Relaxed structures: ZnTiSiO5

In ZnTiSiO5, one Zn atom in 4 was replaced by Al, Cd or In. All runs used one cell of 32 atoms, in which the atoms and the lattice relaxed.

ZnTiSiO5 (Cc), relaxed in HSE06:
{"group": "Cc", "cell": {"a": 7.117, "b": 8.084, "c": 7.275, "beta": 116.1}, "sites": [["O", "4a", 0.0467, 0.0285, 0.5035], ["O", "4a", 0.1572, 0.4573, 0.7285], ["O", "4a", 0.2912, 0.2257, 0.012], ["O", "4a", 0.3618, 0.0869, 0.3712], ["O", "4a", 0.4198, 0.2274, 0.7229], ["Si", "4a", 0.358, 0.3457, 0.8702], ["Ti", "4a", 0.3776, 0.0076, 0.1472], ["Zn", "4a", 0.4993, 0.2923, 0.4984]]}

ZnTiSiO5 (Cc), relaxed in PBEsol:
{"group": "Cc", "cell": {"a": 7.123, "b": 8.066, "c": 7.286, "beta": 115.98}, "sites": [["O", "4a", 0.0468, 0.0258, 0.5038], ["O", "4a", 0.156, 0.4583, 0.7254], ["O", "4a", 0.291, 0.2272, 0.0127], ["O", "4a", 0.3602, 0.0877, 0.3714], ["O", "4a", 0.4207, 0.2275, 0.7231], ["Si", "4a", 0.3579, 0.3475, 0.8697], ["Ti", "4a", 0.3765, 0.0079, 0.1466], ["Zn", "4a", 0.0025, 0.2104, 0.0011]]}

ZnTiSiO5 (Cc), relaxed in r2SCAN:
{"group": "Cc", "cell": {"a": 7.1, "b": 8.087, "c": 7.269, "beta": 115.96}, "sites": [["O", "4a", 0.0464, 0.0284, 0.5063], ["O", "4a", 0.1584, 0.4576, 0.7259], ["O", "4a", 0.2891, 0.226, 0.0107], ["O", "4a", 0.3608, 0.0885, 0.3714], ["O", "4a", 0.4231, 0.2278, 0.7248], ["Si", "4a", 0.3583, 0.346, 0.8704], ["Ti", "4a", 0.3774, 0.0073, 0.1466], ["Zn", "4a", 0.4982, 0.2927, 0.4978]]}

ZnTiSiO5 (Cc), relaxed in r2SCAN+D3(BJ)-ATM:
{"group": "Cc", "cell": {"a": 7.078, "b": 8.081, "c": 7.245, "beta": 115.96}, "sites": [["O", "4a", 0.0468, 0.0286, 0.5075], ["O", "4a", 0.159, 0.4579, 0.725], ["O", "4a", 0.2886, 0.2261, 0.0109], ["O", "4a", 0.3602, 0.0886, 0.3715], ["O", "4a", 0.4243, 0.2276, 0.7256], ["Si", "4a", 0.3584, 0.346, 0.8706], ["Ti", "4a", 0.3772, 0.007, 0.146], ["Zn", "4a", 0.4971, 0.2932, 0.4968]]}

Al substituting for Zn in ZnTiSiO5 (Cc), 1 in 4, spin-polarized, relaxed in HSE06:
32
Lattice="-7.0918 -0.0213 -0.0747 0.4145 -4.062 6.5389 0.4392 4.0081 6.504" pbc="T T T"
Ti -4.851 0.102 0.794
O -3.121 0.394 1.338
Si -2.143 1.207 2.341
O -5.641 0.611 2.368
O -1.206 0.16 3.145
O -6.591 -1.892 3.288
Zn -1.545 -1.737 3.279
Ti -6.476 -0.079 4.064
O -6.491 1.797 4.613
O -2.848 -2.097 4.69
O -4.794 -0.309 4.709
Si -3.792 -1.184 5.62
O -0.25 -0.726 5.648
Si -0.227 2.808 5.682
O -3.685 3.048 5.774
Zn 0.293 -2.483 6.31
O -4.703 -2.239 6.498
O -2.964 -0.09 6.514
O -6.319 3.687 6.526
O -1.229 1.83 6.575
Al -3.039 1.679 6.664
Ti -0.775 -0.016 7.458
O -0.809 -1.865 7.943
O -6.177 0.362 7.858
O -4.17 2.074 8.01
O -1.678 0.654 8.867
Si -5.198 1.155 8.894
Zn -4.588 -1.846 9.848
O -4.379 0.095 9.797
O -2.615 -1.965 9.889
Ti -2.464 -0.084 10.678
O -0.69 -0.189 11.409

Al substituting for Zn in ZnTiSiO5 (Cc), 1 in 4, spin-polarized, relaxed in PBEsol:
32
Lattice="-7.1087 -0.0022 -0.075 0.4274 -4.0523 6.4841 0.4301 4.0227 6.466" pbc="T T T"
Ti -4.855 0.091 0.739
O -3.117 0.371 1.312
O -5.692 0.622 2.347
Si -2.164 1.198 2.334
O -1.254 0.148 3.183
O -6.619 -1.874 3.277
Zn -1.528 -1.763 3.258
Ti -6.473 -0.023 4.002
O -6.495 1.843 4.585
O -2.873 -2.146 4.662
O -4.771 -0.266 4.663
Si -3.781 -1.149 5.583
O -0.251 -0.705 5.631
Si -0.238 2.841 5.628
O -3.681 3.018 5.659
Zn 0.42 -2.367 6.359
O -6.346 3.799 6.414
O -4.692 -2.138 6.527
O -2.894 -0.073 6.457
Al -3.019 1.697 6.642
O -1.212 1.885 6.578
Ti -0.789 -0.02 7.388
O -6.204 0.374 7.817
O -0.775 -1.856 7.928
O -4.198 2.096 7.94
O -1.742 0.654 8.837
Si -5.228 1.186 8.844
Zn -4.622 -1.815 9.708
O -2.646 -1.896 9.769
O -4.401 0.125 9.765
Ti -2.5 -0.065 10.616
O -0.759 -0.242 11.233

Al substituting for Zn in ZnTiSiO5 (Cc), 1 in 4, spin-polarized, relaxed in r2SCAN:
32
Lattice="-7.0784 -0.0042 -0.0882 0.4364 -4.0694 6.4909 0.4414 4.0297 6.4664" pbc="T T T"
Ti -4.825 0.085 0.725
O -3.089 0.392 1.299
O -5.667 0.644 2.343
Si -2.149 1.213 2.328
O -6.592 -1.871 3.247
Zn -1.541 -1.742 3.241
O -1.254 0.166 3.183
Ti -6.43 -0.028 3.987
O -4.734 -0.296 4.639
O -6.453 1.836 4.587
O -2.835 -2.146 4.676
Si -3.762 -1.168 5.58
O -0.234 -0.715 5.629
Si -0.225 2.828 5.641
O -3.658 3.004 5.668
Zn 0.396 -2.416 6.326
O -6.316 3.773 6.428
O -4.68 -2.164 6.498
O -2.905 -0.085 6.461
Al -3.005 1.678 6.629
O -1.205 1.87 6.571
Ti -0.753 -0.027 7.401
O -6.134 0.374 7.805
O -0.746 -1.868 7.93
O -4.14 2.091 7.955
O -1.691 0.649 8.841
Si -5.18 1.191 8.843
Zn -4.602 -1.798 9.68
O -2.624 -1.905 9.758
O -4.376 0.138 9.779
Ti -2.461 -0.076 10.63
O -0.712 -0.252 11.263

Al substituting for Zn in ZnTiSiO5 (Cc), 1 in 4, spin-polarized, relaxed in r2SCAN+D3(BJ)-ATM:
32
Lattice="-7.0589 -0.0022 -0.0823 0.4312 -4.066 6.4686 0.4339 4.0227 6.4421" pbc="T T T"
Ti -4.814 0.084 0.72
O -3.074 0.395 1.28
O -5.65 0.641 2.337
Si -2.141 1.211 2.316
O -6.573 -1.871 3.248
Zn -1.539 -1.743 3.231
O -1.253 0.161 3.17
Ti -6.419 -0.023 3.977
O -4.723 -0.275 4.638
O -6.45 1.84 4.566
O -2.838 -2.139 4.659
Si -3.76 -1.165 5.568
O -0.249 -0.719 5.605
Si -0.232 2.825 5.623
O -3.66 2.99 5.644
Zn 0.379 -2.424 6.287
O -6.3 3.76 6.42
O -4.681 -2.161 6.478
O -2.897 -0.093 6.456
O -1.209 1.866 6.55
Al -3.005 1.67 6.61
Ti -0.757 -0.033 7.372
O -6.117 0.378 7.77
O -0.736 -1.869 7.905
O -4.126 2.092 7.939
O -1.692 0.641 8.815
Si -5.171 1.19 8.816
Zn -4.595 -1.799 9.648
O -2.619 -1.906 9.724
O -4.373 0.134 9.752
Ti -2.466 -0.076 10.595
O -0.715 -0.232 11.239

Cd substituting for Zn in ZnTiSiO5 (Cc), 1 in 4, relaxed in HSE06:
32
Lattice="-7.0327 0.01 -0.0028 0.3628 -4.1101 6.5289 0.3515 4.0977 6.5219" pbc="T T T"
Ti -4.798 0.032 0.983
O -3.082 0.411 1.502
O -5.624 0.689 2.472
Si -2.138 1.302 2.47
Zn -1.555 -1.663 3.247
O -6.533 -1.814 3.369
O -1.255 0.255 3.36
Ti -6.401 -0.042 4.263
O -2.869 -2.232 4.689
O -6.297 1.882 4.737
O -4.624 -0.266 4.913
O -0.176 -0.762 5.69
Si -0.241 2.808 5.685
Si -3.739 -1.359 5.755
Cd -3.45 1.513 5.956
O -1.188 1.766 6.506
Zn 0.301 -2.456 6.569
O -4.721 -2.283 6.646
O -6.423 3.84 6.612
O -2.771 -0.455 6.681
Ti -1.006 0.093 7.48
O -4.409 2.27 7.948
O -6.293 0.438 7.963
O -0.825 -1.832 8.103
Si -5.312 1.306 8.905
O -1.757 0.755 8.976
Zn -4.815 -1.657 9.64
O -4.411 0.221 9.717
O -2.745 -1.886 9.956
Ti -2.54 -0.014 10.71
O -0.829 -0.389 11.268
O -3.429 -0.501 12.182

Cd substituting for Zn in ZnTiSiO5 (Cc), 1 in 4, relaxed in PBEsol:
32
Lattice="-7.0256 0.008 -0.0102 0.3682 -4.1119 6.5391 0.3592 4.0864 6.5238" pbc="T T T"
Ti -4.788 0.025 0.972
O -3.065 0.418 1.471
O -5.619 0.673 2.478
Si -2.125 1.291 2.472
Zn -1.516 -1.682 3.298
O -6.5 -1.826 3.37
O -1.248 0.234 3.372
Ti -6.394 -0.047 4.265
O -2.872 -2.229 4.697
O -6.277 1.876 4.734
O -4.613 -0.247 4.925
O -0.192 -0.799 5.692
Si -0.24 2.807 5.686
Si -3.741 -1.356 5.775
Cd -3.433 1.513 5.918
O -1.208 1.754 6.483
Zn 0.3 -2.457 6.597
O -6.425 3.835 6.632
O -4.733 -2.283 6.666
O -2.77 -0.46 6.719
Ti -1.007 0.09 7.48
O -6.278 0.447 7.912
O -4.365 2.252 7.93
O -0.793 -1.824 8.139
Si -5.284 1.284 8.881
O -1.743 0.77 8.989
Zn -4.792 -1.69 9.646
O -4.392 0.177 9.689
O -2.738 -1.912 9.984
Ti -2.53 -0.019 10.704
O -0.814 -0.385 11.26
O -3.44 -0.495 12.181

Cd substituting for Zn in ZnTiSiO5 (Cc), 1 in 4, relaxed in r2SCAN:
32
Lattice="-6.9789 0.0071 -0.0164 0.371 -4.122 6.5271 0.3631 4.1079 6.519" pbc="T T T"
Ti -4.747 0.023 0.971
O -3.021 0.432 1.47
O -5.579 0.692 2.472
Si -2.107 1.316 2.475
Zn -1.543 -1.655 3.242
O -6.479 -1.822 3.341
O -1.252 0.259 3.386
Ti -6.345 -0.05 4.249
O -2.817 -2.242 4.705
O -6.198 1.88 4.754
O -4.562 -0.283 4.893
O -0.183 -0.797 5.691
Si -0.226 2.808 5.685
Si -3.701 -1.375 5.764
Cd -3.453 1.504 5.897
O -1.205 1.763 6.465
Zn 0.284 -2.483 6.569
O -4.699 -2.296 6.639
O -6.386 3.834 6.635
O -2.76 -0.469 6.715
Ti -0.991 0.098 7.46
O -6.208 0.471 7.889
O -4.308 2.273 7.947
O -0.764 -1.821 8.14
Si -5.243 1.309 8.875
O -1.727 0.783 8.97
Zn -4.783 -1.661 9.605
O -4.375 0.208 9.702
O -2.723 -1.899 9.955
Ti -2.492 -0.011 10.69
O -0.768 -0.397 11.229
O -3.387 -0.494 12.173

Cd substituting for Zn in ZnTiSiO5 (Cc), 1 in 4, relaxed in r2SCAN+D3(BJ)-ATM:
32
Lattice="-6.9342 0.0065 -0.0209 0.3725 -4.1209 6.5075 0.3653 4.1086 6.5005" pbc="T T T"
Ti -4.711 0.022 0.964
O -2.984 0.444 1.45
O -5.544 0.69 2.465
Si -2.087 1.325 2.47
Zn -1.544 -1.645 3.22
O -6.441 -1.82 3.324
O -1.247 0.265 3.387
Ti -6.303 -0.053 4.23
O -2.783 -2.246 4.7
O -6.136 1.874 4.75
O -4.521 -0.292 4.867
O -0.188 -0.804 5.675
Si -0.219 2.803 5.671
Si -3.673 -1.38 5.751
Cd -3.451 1.498 5.868
O -1.211 1.76 6.435
Zn 0.27 -2.494 6.54
O -4.676 -2.299 6.619
O -6.348 3.824 6.63
O -2.747 -0.473 6.713
Ti -0.979 0.099 7.43
O -6.149 0.487 7.837
O -4.249 2.278 7.933
O -0.732 -1.81 8.131
Si -5.198 1.314 8.843
O -1.711 0.788 8.941
Zn -4.763 -1.655 9.561
O -4.347 0.208 9.677
O -2.707 -1.895 9.925
Ti -2.465 -0.009 10.653
O -0.739 -0.397 11.182
O -3.358 -0.49 12.138

In substituting for Zn in ZnTiSiO5 (Cc), 1 in 4, spin-polarized, relaxed in HSE06:
32
Lattice="-7.0437 0.0209 -0.0421 0.4064 -4.1042 6.5012 0.3823 4.1036 6.503" pbc="T T T"
Ti -4.815 0.083 0.912
O -3.121 0.494 1.437
O -5.6 0.721 2.427
Si -2.152 1.278 2.476
Zn -1.441 -1.728 3.176
O -6.484 -1.861 3.294
O -1.289 0.181 3.294
O -3.062 2.18 3.518
Ti -6.412 0.014 4.15
O -2.883 -2.193 4.637
O -6.291 1.995 4.721
O -4.519 -0.069 4.99
O -3.79 3.532 5.609
Si -3.719 -1.299 5.712
O -0.209 -0.795 5.745
Si -0.254 2.844 5.686
In -3.395 1.529 5.942
O -1.27 1.768 6.421
Zn 0.293 -2.496 6.484
O -4.718 -2.285 6.52
O -6.463 3.836 6.649
O -2.766 -0.412 6.694
Ti -0.879 -0.011 7.372
O -6.236 0.48 7.842
O -4.313 2.24 7.818
O -0.781 -1.835 8.115
Si -5.234 1.303 8.811
O -1.683 0.696 8.947
O -4.319 0.216 9.605
Zn -4.743 -1.648 9.668
Ti -2.449 0.064 10.596
O -0.785 -0.275 11.293

In substituting for Zn in ZnTiSiO5 (Cc), 1 in 4, spin-polarized, relaxed in PBEsol:
32
Lattice="-6.9915 0.0062 -0.041 0.3936 -4.1246 6.5112 0.3871 4.1066 6.501" pbc="T T T"
Ti -4.757 0.057 0.927
O -3.049 0.475 1.442
O -5.573 0.687 2.47
Si -2.103 1.295 2.481
Zn -1.473 -1.706 3.229
O -6.442 -1.839 3.301
O -1.242 0.209 3.348
O -3.06 2.181 3.508
Ti -6.357 -0.033 4.194
O -2.837 -2.218 4.655
O -6.202 1.893 4.746
O -4.555 -0.194 4.916
O -3.752 3.563 5.626
Si -3.706 -1.351 5.727
O -0.198 -0.82 5.693
Si -0.234 2.826 5.679
In -3.421 1.515 5.891
O -1.264 1.757 6.407
Zn 0.28 -2.5 6.53
O -4.704 -2.303 6.583
O -6.404 3.829 6.64
O -2.766 -0.423 6.691
Ti -0.923 0.047 7.403
O -6.179 0.485 7.803
O -4.247 2.249 7.851
O -0.744 -1.822 8.136
Si -5.194 1.294 8.806
O -1.677 0.756 8.925
Zn -4.732 -1.687 9.626
O -4.319 0.176 9.624
Ti -2.443 0.016 10.608
O -0.734 -0.343 11.219

In substituting for Zn in ZnTiSiO5 (Cc), 1 in 4, spin-polarized, relaxed in r2SCAN:
32
Lattice="-6.9696 0.01 -0.0506 0.4035 -4.1196 6.5013 0.3926 4.1181 6.5018" pbc="T T T"
Ti -4.751 0.067 0.915
O -3.043 0.5 1.428
O -5.551 0.716 2.449
Si -2.106 1.297 2.484
Zn -1.465 -1.702 3.18
O -6.425 -1.849 3.27
O -1.261 0.205 3.336
O -3.047 2.178 3.517
Ti -6.332 -0.015 4.167
O -2.813 -2.209 4.653
O -6.15 1.939 4.764
O -4.485 -0.145 4.929
O -3.733 3.557 5.623
Si -3.678 -1.336 5.715
O -0.201 -0.82 5.713
Si -0.225 2.836 5.686
In -3.404 1.52 5.892
O -1.266 1.767 6.388
Zn 0.265 -2.517 6.49
O -4.686 -2.304 6.531
O -2.761 -0.42 6.703
O -6.397 3.829 6.66
Ti -0.888 0.025 7.381
O -6.134 0.501 7.784
O -4.213 2.25 7.838
O -0.731 -1.821 8.14
Si -5.164 1.309 8.795
O -1.656 0.749 8.918
Zn -4.718 -1.655 9.618
O -4.293 0.203 9.616
Ti -2.41 0.042 10.594
O -0.702 -0.316 11.224

In substituting for Zn in ZnTiSiO5 (Cc), 1 in 4, spin-polarized, relaxed in r2SCAN+D3(BJ)-ATM:
32
Lattice="-6.9177 0.01 -0.0546 0.4043 -4.118 6.4846 0.3935 4.1213 6.488" pbc="T T T"
Ti -4.713 0.066 0.908
O -3.005 0.515 1.409
O -5.511 0.722 2.442
Si -2.087 1.31 2.48
Zn -1.472 -1.687 3.154
O -6.383 -1.842 3.254
O -1.259 0.213 3.341
O -3.033 2.187 3.507
Ti -6.282 -0.017 4.149
O -2.77 -2.217 4.656
O -6.068 1.93 4.775
O -4.437 -0.158 4.9
O -3.697 3.564 5.611
Si -3.645 -1.342 5.706
O -0.206 -0.824 5.701
Si -0.214 2.827 5.677
In -3.405 1.518 5.866
O -1.266 1.762 6.361
Zn 0.247 -2.528 6.469
O -4.661 -2.307 6.51
O -2.75 -0.423 6.707
O -6.355 3.822 6.661
Ti -0.878 0.028 7.354
O -6.071 0.517 7.743
O -4.156 2.26 7.828
O -0.699 -1.809 8.136
Si -5.118 1.319 8.772
O -1.642 0.758 8.895
Zn -4.696 -1.642 9.58
O -4.264 0.211 9.604
Ti -2.377 0.045 10.564
O -0.665 -0.324 11.178
